Relaxed structures: ScPdSb

One point defect at a time was put into strained ScPdSb: Sb-on-Sc antisite; Pd vacancy; Sb vacancy. The perfect cell has 24 atoms. Its lattice was held, and the atoms relaxed.

ScPdSb (Imm2), under +0.75% of biaxial strain in the (110) plane (on the ordered crystal's own axes), relaxed in PBEsol (Quantum ESPRESSO):
{"group": "Imm2", "cell": {"a": 4.422, "b": 4.482, "c": 6.339}, "sites": [["Pd", "2b", 0, 0.5, 0.2497], ["Sb", "2a", 0, 0, 0.0014], ["Sc", "2a", 0, 0, 0.4989]]}

A neutral Sb-on-Sc antisite in ScPdSb (Imm2), under +0.75% of biaxial strain in the (110) plane (on the ordered crystal's own axes), 24-atom cell, relaxed in PBEsol (Quantum ESPRESSO):
24
Lattice="0 0 8.8441 -6.3391 -4.4824 -4.4221 6.3391 -4.4824 4.4221" pbc="T T T"
Pd -4.771 -4.482 -2.235
Pd -1.564 -6.751 0
Sb -3.16 -4.482 0
Pd -1.564 -2.214 0
Sc 0.007 -6.721 2.214
Pd -4.771 -4.482 2.235
Pd 1.574 -4.482 2.229
Sc 0.007 -2.244 2.214
Pd -1.571 -6.705 4.422
Sc -3.161 -4.482 4.422
Sb -0.01 -4.482 4.422
Sc 3.173 -4.482 4.422
Sb 6.332 -4.482 4.422
Pd -1.571 -2.26 4.422
Sc 0.007 -6.721 6.63
Pd 1.574 -4.482 6.616
Sc 0.007 -2.244 6.63
Sb 3.16 -6.677 6.676
Sb 3.16 -2.288 6.676
Sb 0.056 -4.482 8.844
Sc 3.176 -4.482 8.844
Sb 6.267 -4.482 8.844
Sb 3.16 -6.677 11.012
Sb 3.16 -2.288 11.012

A neutral Pd vacancy in ScPdSb (Imm2), under +0.75% of biaxial strain in the (110) plane (on the ordered crystal's own axes), 24-atom cell, relaxed in PBEsol (Quantum ESPRESSO):
{"group": "Imm2", "cell": {"a": 8.844, "b": 8.965, "c": 12.678}, "sites": [["Pd", "2a", 0, 0, 0.126], ["Pd", "2a", 0, 0, 0.6237], ["Pd", "2b", 0, 0.5, 0.6249], ["Pd", "8e", 0.2487, 0.2488, 0.3748], ["Sb", "4c", 0.246, 0.5, 0.2488], ["Sb", "4c", 0.249, 0, 0.2513], ["Sb", "4d", 0, 0.2489, 0.5005], ["Sb", "4d", 0, 0.2529, 0.0022], ["Sc", "4c", 0.2378, 0.5, 0.0056], ["Sc", "4c", 0.2497, 0, 0.9991], ["Sc", "4d", 0, 0.2496, 0.7495], ["Sc", "4d", 0, 0.2611, 0.2436]]}

A neutral Sb vacancy in ScPdSb (Imm2), under +0.75% of biaxial strain in the (110) plane (on the ordered crystal's own axes), 24-atom cell, relaxed in PBEsol (Quantum ESPRESSO):
23
Lattice="0 0 8.8441 -6.3391 -4.4824 -4.4221 6.3391 -4.4824 4.4221" pbc="T T T"
Pd -4.72 -4.482 -2.173
Pd -1.631 -6.659 0
Sc -3.18 -4.482 0
Pd -1.631 -2.305 0
Sc 0.005 -6.732 2.195
Pd -4.72 -4.482 2.173
Pd 1.584 -4.482 2.215
Sc 0.005 -2.233 2.195
Pd -1.57 -6.72 4.422
Sc -3.151 -4.482 4.422
Sb -0.002 -4.482 4.422
Sc 3.192 -4.482 4.422
Pd -1.57 -2.245 4.422
Sc 0.005 -6.732 6.649
Pd 1.584 -4.482 6.629
Sc 0.005 -2.233 6.649
Sb 3.16 -6.707 6.654
Sb 3.16 -2.258 6.654
Sb 0.014 -4.482 8.844
Sc 3.181 -4.482 8.844
Sb 6.31 -4.482 8.844
Sb 3.16 -6.707 11.034
Sb 3.16 -2.258 11.034
